ZrCrSe4 (P2/m)

ZrCrSe4 was derived from TiSe2 (P-3m1) by replacing 50% of the Ti by Zr in an ordered pattern, then replacing Ti by Cr.

How was it computed?
The geometry is from r2SCAN+rVV10 (VASP, 500 eV cutoff) under symmetry constraints. Single-point runs followed with the hybrid HSE06 (VASP). Values from rev-vdW-DF2 (VASP) follow a separate relaxation.

Computing times, on virtual CPUs of a shared Intel Xeon server
Method | k-points | One run
r2SCAN+rVV10 (VASP) | 6×10×6 | not given
rev-vdW-DF2 (VASP) | 6×10×6 | not given
r2SCAN+rVV10+SOC (VASP) | 6×10×6 | not given
OFR2 (VASP) | 6×10×6 | not given
SCAN (VASP) | 6×10×6 | not given
HSE06 (VASP) | 6×10×6 | not given
PBEsol+DMFT (w2dynamics) | 10×6×6 | 8.1 min on 8 CPUs
One run is the wall time to compute the 6-atom cell from scratch, at fixed geometry with those k-points, plus any analysis of its bands, orbitals and charges, which differs between methods. HSE06 (VASP) takes its exact exchange from every second k-point along each axis. DMFT's k-points and times are for primitive cells, which can have fewer atoms, and one run covers its bands and all the iterations of its loop.

r2SCAN+rVV10 tends to overstate a metal's moments. HSE06 tends to make a metal's bands too wide and its moments too large, so a GGA is often nearer to measurement. The density of states is a broadened average over interpolated bands, and can be 20% or more from the value at the Fermi level itself. Bulk ZrCrSe4 was computed with parallel spins. At its relaxed geometry under rev-vdW-DF2, one antiparallel start ends about 75 meV per magnetic atom higher, and no other order was tried.

What does the calculation predict?
Property | Method and value
Formation energy (eV/atom) | r2SCAN+rVV10 gives −1.064, rev-vdW-DF2 gives −0.864
Spin moment per atom (μB) | r2SCAN+rVV10 gives 0.39, HSE06 gives 0.41, rev-vdW-DF2 gives 0.37
Volume per atom (Å³) | r2SCAN+rVV10 gives 22.85, rev-vdW-DF2 gives 22.27
Density of states at E_F (states/eV per atom) | r2SCAN+rVV10 gives 0.42, HSE06 gives 0.31, rev-vdW-DF2 gives 0.42

It has no band gap in r2SCAN+rVV10, and the states at the Fermi level are mainly Se p and Cr d. It has none in HSE06 either. Dynamical mean-field theory (PBEsol+DMFT in w2dynamics; U = 4.5 eV and J = 0.7 eV on Cr d; a static U of 3 eV on Se p) describes the paramagnet at 600 K. Such results depend on U and J, and some true Mott insulators stay metals. The paramagnet is a metal whose carriers scatter strongly off the large moments of Cr, so no mass enhancement is given. It has unscreened d moments of up to 2.9 μB.

Where are the atoms?
data_ZrCrSe4
_symmetry_space_group_name_H-M 'P2/m'
_symmetry_Int_Tables_number 10
_cell_length_a 5.978
_cell_length_b 3.682
_cell_length_c 6.228
_cell_angle_alpha 90
_cell_angle_beta 90.14
_cell_angle_gamma 90
loop_
_atom_site_label
_atom_site_fract_x
_atom_site_fract_y
_atom_site_fract_z
Zr1 0 0 0
Cr1 0 0.5 0.5
Se1 0.7354 0.5 0.1777
Se2 0.2479 0 0.354